Computed properties of Cu2In2HfSnO8 (Imm2)

Cu2In2HfSnO8 was derived from CuInSnO4 (Imma; itself made from Zn2SnO4 by substitution) by replacing 50% of the Sn by Hf in an ordered pattern.

Method
r2SCAN: meta-GGA DFT (VASP), gave the structure
PBEsol: plane-wave DFT (Quantum ESPRESSO), relaxed for itself
MACE-MPA-0: machine-learned potential, relaxed for itself

Computing times, on virtual CPUs of a shared Intel Xeon server
Method | k-points | One run
r2SCAN (VASP) | 7×7×7 | not given
r2SCAN (GPAW) | 7×7×7 | 15 min on 8 CPUs
PBEsol (Quantum ESPRESSO) | 7×7×7 | not given
rSCAN (VASP) | 7×7×7 | not given
MACE-MPA-0 | n/a | under 1 s on 1 CPU
One run is the wall time to compute the 14-atom cell from scratch, at fixed geometry with those k-points, plus any analysis of its bands, orbitals and charges, which differs between methods.

r2SCAN often misses the gap of magnetic compounds like this one. The density of states is a broadened average over interpolated bands, and can be 20% or more from the value at the Fermi level itself. The spins were started parallel, and another order may lie lower.

Properties
Property | Method and value
Formation energy (eV/atom) | r2SCAN gives −1.759, PBEsol gives −1.581, MACE-MPA-0 gives −1.649
Spin moment per atom (μB) | r2SCAN gives 0.02, PBEsol gives 0.02
Volume per atom (Å³) | r2SCAN gives 12.84, PBEsol gives 12.70, MACE-MPA-0 gives 13.32
Density of states within 0.4 eV of E_F (states/eV per atom) | r2SCAN gives 0.22, PBEsol gives 0.28

It has no band gap in r2SCAN, and the states at the Fermi level are mainly Cu d.

Stability
At 0 K, MACE-MPA-0 finds it unstable against strain.

Structure
{"space_group": "Imm2 (No. 44)", "abc_angstrom": [6.139, 6.395, 9.158], "angles": [90, 90, 90], "sites": [["O", "4c", 0.239, 0, 0.5145], ["O", "4d", 0, 0.2456, 0.2612], ["O", "4c", 0.2561, 0, 0.9938], ["O", "4d", 0, 0.274, 0.7391], ["Cu", "4c", 0.2491, 0, 0.2445], ["In", "4d", 0, 0.2512, 0.4999], ["Hf", "2b", 0, 0.5, 0.1411], ["Sn", "2a", 0, 0, 0.853]]}